Relaxed structures: Ti3MoN2

A uniaxial stress strained Ti3MoN2 along [001]. Positive strain is tensile. Indices refer to the conventional cell of the ordered crystal (Imm2). On the tetragonal axes of the simpler crystal in which Ti and Mo aren't told apart, [001] is of the type <001>. The atoms and the rest of the lattice relaxed, so that the only stress is the imposed one.

Ti3MoN2 (Imm2), -1.5% uniaxial strain along [001], relaxed in r2SCAN (VASP):
{"group": "Imm2", "cell": {"a": 4.173, "b": 4.205, "c": 8.467}, "sites": [["Mo", "2b", 0, 0.5, 0.0116], ["N", "2a", 0, 0, 0.9976], ["N", "2b", 0, 0.5, 0.2547], ["Ti", "2a", 0, 0, 0.2398], ["Ti", "2a", 0, 0, 0.7592], ["Ti", "2b", 0, 0.5, 0.4872]]}

Ti3MoN2 (Imm2), -1.5% uniaxial strain along [001], relaxed in PBEsol (VASP):
{"group": "Imm2", "cell": {"a": 4.151, "b": 4.157, "c": 8.408}, "sites": [["Mo", "2b", 0, 0.5, 0.0126], ["N", "2a", 0, 0, 0.9975], ["N", "2b", 0, 0.5, 0.2543], ["Ti", "2a", 0, 0, 0.2392], ["Ti", "2a", 0, 0, 0.7591], ["Ti", "2b", 0, 0.5, 0.4873]]}

Ti3MoN2 (Imm2), +1.5% uniaxial strain along [001], relaxed in r2SCAN (VASP):
{"group": "Imm2", "cell": {"a": 4.141, "b": 4.177, "c": 8.724}, "sites": [["Mo", "2b", 0, 0.5, 0.4818], ["N", "2a", 0, 0, 0.004], ["N", "2b", 0, 0.5, 0.244], ["Ti", "2a", 0, 0, 0.2388], ["Ti", "2a", 0, 0, 0.7664], ["Ti", "2b", 0, 0.5, 0.015]]}

Ti3MoN2 (Imm2), +1.5% uniaxial strain along [001], relaxed in PBEsol (VASP):
{"group": "Imm2", "cell": {"a": 4.112, "b": 4.143, "c": 8.664}, "sites": [["Mo", "2b", 0, 0.5, 0.482], ["N", "2a", 0, 0, 0.0032], ["N", "2b", 0, 0.5, 0.2452], ["Ti", "2a", 0, 0, 0.2378], ["Ti", "2a", 0, 0, 0.7661], ["Ti", "2b", 0, 0.5, 0.0157]]}

Ti3MoN2 (Imm2), +3% uniaxial strain along [001], relaxed in r2SCAN (VASP):
{"group": "Imm2", "cell": {"a": 4.119, "b": 4.176, "c": 8.853}, "sites": [["Mo", "2b", 0, 0.5, 0.4792], ["N", "2a", 0, 0, 0.0043], ["N", "2b", 0, 0.5, 0.2437], ["Ti", "2a", 0, 0, 0.2374], ["Ti", "2a", 0, 0, 0.769], ["Ti", "2b", 0, 0.5, 0.0163]]}

Ti3MoN2 (Imm2), +3% uniaxial strain along [001], relaxed in PBEsol (VASP):
{"group": "Imm2", "cell": {"a": 4.095, "b": 4.139, "c": 8.792}, "sites": [["Mo", "2b", 0, 0.5, 0.4796], ["N", "2a", 0, 0, 0.0035], ["N", "2b", 0, 0.5, 0.2451], ["Ti", "2a", 0, 0, 0.2362], ["Ti", "2a", 0, 0, 0.7685], ["Ti", "2b", 0, 0.5, 0.0171]]}

Ti3MoN2 (Imm2), +3% uniaxial strain along [001], other dimensions held, relaxed in r2SCAN (VASP):
{"group": "Imm2", "cell": {"a": 4.169, "b": 4.176, "c": 8.853}, "sites": [["Mo", "2b", 0, 0.5, 0.4796], ["N", "2a", 0, 0, 0.0039], ["N", "2b", 0, 0.5, 0.2442], ["Ti", "2a", 0, 0, 0.2364], ["Ti", "2a", 0, 0, 0.7687], ["Ti", "2b", 0, 0.5, 0.0171]]}

Ti3MoN2 (Imm2), +3% uniaxial strain along [001], other dimensions held, relaxed in PBEsol (VASP):
{"group": "Imm2", "cell": {"a": 4.132, "b": 4.147, "c": 8.792}, "sites": [["Mo", "2b", 0, 0.5, 0.4797], ["N", "2a", 0, 0, 0.0032], ["N", "2b", 0, 0.5, 0.2453], ["Ti", "2a", 0, 0, 0.2357], ["Ti", "2a", 0, 0, 0.7684], ["Ti", "2b", 0, 0.5, 0.0176]]}
